Orthorhombic YSc2BN4 from first principles

This crystal was derived from YSc2AlN4 (Pmmm; itself made from ScN by substitution) by replacing Al by B.

r2SCAN: meta-GGA DFT (VASP), gave the structure
HSE06: hybrid DFT (VASP), at the r2SCAN geometry
PBEsol: plane-wave DFT (VASP), relaxed for itself

Computing times, on virtual CPUs of a shared Intel Xeon server
Method | k-points | One run
r2SCAN (VASP) | 8×5×4 | 2.5 min on 1 CPU
PBEsol (VASP) | 8×5×4 | 66 s on 1 CPU
HSE06 (VASP) | 4×3×2 | 6 min on 2 CPUs
One run is the wall time to compute the 8-atom cell from scratch, at fixed geometry with those k-points, plus any analysis of its bands, orbitals and charges, which differs between methods.

A machine-learned potential finds that this structure, once disturbed, distorts and gains at least 533 meV per atom.

{"space_group": "Pmmm (No. 47)", "abc_angstrom": [3.035, 4.725, 6.146], "angles": [90, 90, 90], "sites": [["N", "1g", 0, 0.5, 0.5], ["N", "1e", 0, 0.5, 0], ["N", "2s", 0.5, 0, 0.2975], ["B", "1c", 0, 0, 0.5], ["Sc", "2t", 0.5, 0.5, 0.2652], ["Y", "1a", 0, 0, 0]]}

Y has 6 N at 2.36 to 2.38 Å; Sc has 6 N at 2.09 to 2.37 Å; B has 6 N at 1.96 to 2.36 Å.

At 0 K, r2SCAN finds it unstable, with imaginary vibration at the zone centre (down to 620i cm⁻¹).

Band gap (eV): r2SCAN gives 0.30, HSE06 gives 0.88, PBEsol gives 0.00
Formation energy (eV/atom): r2SCAN gives −1.061, PBEsol gives −1.023
Volume per atom (Å³): r2SCAN gives 11.02, PBEsol gives 10.75
Harmonic-mean electron mass (m_e): r2SCAN gives 0.310
Harmonic-mean hole mass (m_e): r2SCAN gives 0.52
Highest TO phonon at Γ (cm⁻¹): r2SCAN gives 740, PBEsol gives 726

In r2SCAN the gap is indirect; the valence edge is mainly N p and Y p; the conduction edge is mainly Sc d and Y d.